TaTi2Co8Ni (Pmm2)

TaTi2Co8Ni was built from TaNb2Co8Ni (Pmm2; itself made from NbCo3 by substitution) by replacing Nb by Ti.

Method
Structure relaxed by PBE in our DFT code. Relaxed separately: the machine-learned potential MACE-MPA-0.

Computing times, on virtual CPUs of a shared Intel Xeon (Granite Rapids) server
Method | k-points | One run
PBE (our DFT code) | 8×8×3 | 84 s on 16 CPUs
MACE-MPA-0 | n/a | under 1 s on 1 CPU
One run is the wall time to compute the 12-atom cell from scratch, at fixed geometry with those k-points, plus any analysis of its bands, orbitals and charges, which differs between methods.

The spins were started parallel, and another order may lie lower.

Properties
Property | Method and value
Formation energy (eV/atom) | PBE gives −0.271, MACE-MPA-0 gives −0.282
Spin moment per atom (μB) | PBE gives 0.51
Volume per atom (Å³) | PBE gives 11.85, MACE-MPA-0 gives 11.88
Bulk modulus (GPa) | MACE-MPA-0 gives 206

It has no band gap in PBE, and the states at the Fermi level are mainly Co d. Local-orbital PBE in the program CP2K has no result, as it didn't converge within the allowed steps.

Stability
At 0 K, MACE-MPA-0 finds no imaginary vibration in a supercell of 48 atoms.

Structure
{"space_group": "Pmm2 (No. 25)", "abc_angstrom": [3.614, 3.633, 10.825], "angles": [90, 90, 90], "sites": [["Co", "1d", 0.5, 0.5, 0.0019], ["Co", "1b", 0, 0.5, 0.8369], ["Co", "1c", 0.5, 0, 0.8369], ["Co", "1d", 0.5, 0.5, 0.6662], ["Co", "1c", 0.5, 0, 0.4962], ["Co", "1d", 0.5, 0.5, 0.3318], ["Co", "1b", 0, 0.5, 0.1665], ["Co", "1c", 0.5, 0, 0.1664], ["Ni", "1b", 0, 0.5, 0.4972], ["Ti", "1a", 0, 0, 0.0016], ["Ti", "1a", 0, 0, 0.3299], ["Ta", "1a", 0, 0, 0.6685]]}